Relaxed structures: ErCoCuB2

In ErCoCuB2, every Cu atom was replaced by Ag or Au. Each began in the structure of ErCoCuB2, and the atoms and the lattice relaxed within its symmetry.

ErCoAuB2 (I-4m2), held on the lattice of ErCoCuB2, spin-polarized, relaxed in PBEsol (VASP):
{"group": "I-4m2", "cell": {"a": 3.536, "c": 8.778}, "sites": [["Au", "2c", 0, 0.5, 0.25], ["B", "4e", 0, 0, 0.4022], ["Co", "2d", 0, 0.5, 0.75], ["Er", "2a", 0, 0, 0]]}
